TmMnAl3 (Pnma)

The starting structure is that of YNiAl3 (Pnma), with Y replaced by Tm, and Ni replaced by Mn.

VASP relaxed the atoms and the lattice in PBE, with PBE PAW potentials (Al, Mn_pv, Tm_3), a 520 eV cutoff, Gaussian smearing of 0.1 eV and 3×7×3 k-points along the computed cell's own vectors. The spins are collinear and spin–orbit coupling is left out, so no moment has an orbital part. An atom's moment is the part within a sphere round it, so the atoms' moments needn't add up to the cell's. In a test, such moments on V to Ni lay typically 0.2 to 0.4 μB from measured ordered moments. In a test, a search of spin orders like the one below ended with antiparallel spins for three in four known antiferromagnets, and with parallel ones for seven in eight ferromagnets.

Computing times, on virtual CPUs of a shared Intel Xeon server
Method | k-points | Work | Runs | Total CPU time
PBE (VASP) | 3×7×3 | 1 cell of 20 atoms, relaxed | 5 | 1.8 h
A total includes any relaxation, mostly from another method's geometry, and further runs for band edges, spin states, other properties or references, whose cells and meshes can differ.

The 4f electrons of Tm are frozen in the core, as in Tm³⁺, so no computed moment includes theirs. By Hund's rules the free ion has 7 μB, from spin and orbit together, and a crystal's field can lower that. The PBE formation energy is against the pure elements, each relaxed by the same method, and has no fitted corrections. In a test on known compounds, such values lay typically 0.05 eV per atom from measured enthalpies, and over 0.18 in one case of ten. It doesn't show whether the crystal is stable against other compounds.

Net spin moment of the 20-atom cell, without the 4f electrons of Tm: PBE gives 6.94 μB
Formation energy: PBE gives −0.317 eV/atom
Volume: PBE gives 17.98 Å³ per atom

In PBE the state given has parallel spins, and no gap or one of under 0.1 eV. Its spins started with sizes of 4 μB on Mn. The crystal was first relaxed from a start with parallel spins, and two other patterns of signs were then tried at that geometry. The first state is the one given. The nearest other had antiparallel spins that cancel, and lay 27 meV per atom of Mn above it. An order that wasn't tried may lie lower. The relaxation kept the symmetry of the atoms and their starting spins. Any distortions of under 0.02 Å were then averaged out.

The crystal is orthorhombic (Pnma). Its 20-atom cell in extended XYZ format, in Å:
20
Lattice="8.3378 0 0 0 3.9747 0 0 0 10.8506" pbc="T T T"
Al 7.954 2.981 4.513
Al 0.384 0.994 6.338
Al 3.785 2.981 0.913
Al 4.553 0.994 9.938
Al 0.793 2.981 8.445
Al 3.376 0.994 3.02
Al 4.962 2.981 7.83
Al 7.018 0.994 8.43
Al 1.32 2.981 2.421
Al 2.849 0.994 7.846
Al 7.545 0.994 2.405
Al 5.489 2.981 3.004
Mn 3.05 2.981 9.35
Mn 7.219 2.981 6.926
Mn 1.119 0.994 3.924
Mn 5.288 0.994 1.501
Tm 5.765 0.994 5.318
Tm 6.742 2.981 10.743
Tm 1.596 0.994 0.108
Tm 2.573 2.981 5.533

Spin moments in μB, without the 4f electrons of Tm, in the same order of atoms:
PBE: −0.01 −0.01 −0.01 −0.01 −0.03 −0.03 −0.03 −0.01 −0.01 −0.01 −0.03 −0.01 1.81 1.81 1.81 1.81 −0.05 −0.05 −0.05 −0.05